Relaxed structures: MnTe

In MnTe, every Te atom was replaced by S or Sb. Each began in the structure of MnTe, and the atoms and the lattice relaxed within its symmetry.

MnTe (P63/mmc), spin-polarized, relaxed in PBE (VASP):
{"group": "P6_3/mmc", "cell": {"a": 4.099, "c": 6.446}, "sites": [["Mn", "2a", 0, 0, 0], ["Te", "2c", "1/3", "2/3", 0.25]]}

MnS (P63/mmc), spin-polarized, relaxed in PBE (VASP):
{"group": "P6_3/mmc", "cell": {"a": 3.544, "c": 5.931}, "sites": [["Mn", "2a", 0, 0, 0], ["S", "2c", "1/3", "2/3", 0.25]]}

MnSb (P63/mmc), spin-polarized, not the ground state, relaxed in PBE (VASP):
{"group": "P6_3/mmc", "cell": {"a": 4.044, "c": 5.69}, "sites": [["Mn", "2a", 0, 0, 0], ["Sb", "2c", "1/3", "2/3", 0.25]]}
